Relaxed structures: HfSSe

Superlattices of HfSSe and HfSTe were built with (0001) interfaces. Each has n planes of Se and then n of Te, and n was varied. Each stands free: its atoms and lattice relaxed, so the two kinds of layer share one in-plane lattice. The two pure crystals are given unstrained, in the same structure.

Hf2S2TeSe (P3m1), 2 + 2 superlattice, relaxed in PBE+D3(BJ) (VASP):
{"group": "P3m1", "cell": {"a": 3.69, "c": 24.365}, "sites": [["Hf", "1c", "2/3", "1/3", 0.2566], ["Hf", "1c", "2/3", "1/3", 0.5146], ["Hf", "1c", "2/3", "1/3", 0.7546], ["Hf", "1c", "2/3", "1/3", 0.9966], ["S", "1b", "1/3", "2/3", 0.0539], ["S", "1b", "1/3", "2/3", 0.3119], ["S", "1b", "1/3", "2/3", 0.5694], ["S", "1b", "1/3", "2/3", 0.8115], ["Se", "1a", 0, 0, 0.6881], ["Se", "1a", 0, 0, 0.9303], ["Te", "1a", 0, 0, 0.1773], ["Te", "1a", 0, 0, 0.4351]]}

Hf2S2TeSe (P3m1), 3 + 3 superlattice, relaxed in PBE+D3(BJ) (VASP):
{"group": "P3m1", "cell": {"a": 3.69, "c": 36.545}, "sites": [["Hf", "1c", "2/3", "1/3", 0.1685], ["Hf", "1c", "2/3", "1/3", 0.3402], ["Hf", "1c", "2/3", "1/3", 0.5122], ["Hf", "1c", "2/3", "1/3", 0.6724], ["Hf", "1c", "2/3", "1/3", 0.8339], ["Hf", "1c", "2/3", "1/3", 0.9952], ["S", "1b", "1/3", "2/3", 0.0334], ["S", "1b", "1/3", "2/3", 0.2054], ["S", "1b", "1/3", "2/3", 0.3771], ["S", "1b", "1/3", "2/3", 0.5488], ["S", "1b", "1/3", "2/3", 0.7102], ["S", "1b", "1/3", "2/3", 0.8718], ["Se", "1a", 0, 0, 0.628], ["Se", "1a", 0, 0, 0.7896], ["Se", "1a", 0, 0, 0.951], ["Te", "1a", 0, 0, 0.1156], ["Te", "1a", 0, 0, 0.2874], ["Te", "1a", 0, 0, 0.4593]]}

Hf2S2TeSe (P3m1), 4 + 4 superlattice, relaxed in PBE+D3(BJ) (VASP):
{"group": "P3m1", "cell": {"a": 3.69, "c": 48.722}, "sites": [["Hf", "1c", "2/3", "1/3", 0.1244], ["Hf", "1c", "2/3", "1/3", 0.2532], ["Hf", "1c", "2/3", "1/3", 0.382], ["Hf", "1c", "2/3", "1/3", 0.5111], ["Hf", "1c", "2/3", "1/3", 0.6312], ["Hf", "1c", "2/3", "1/3", 0.7524], ["Hf", "1c", "2/3", "1/3", 0.8735], ["Hf", "1c", "2/3", "1/3", 0.9945], ["S", "1b", "1/3", "2/3", 0.0232], ["S", "1b", "1/3", "2/3", 0.1521], ["S", "1b", "1/3", "2/3", 0.2809], ["S", "1b", "1/3", "2/3", 0.4097], ["S", "1b", "1/3", "2/3", 0.5385], ["S", "1b", "1/3", "2/3", 0.6596], ["S", "1b", "1/3", "2/3", 0.7808], ["S", "1b", "1/3", "2/3", 0.902], ["Se", "1a", 0, 0, 0.5979], ["Se", "1a", 0, 0, 0.7192], ["Se", "1a", 0, 0, 0.8403], ["Se", "1a", 0, 0, 0.9614], ["Te", "1a", 0, 0, 0.0848], ["Te", "1a", 0, 0, 0.2136], ["Te", "1a", 0, 0, 0.3424], ["Te", "1a", 0, 0, 0.4714]]}
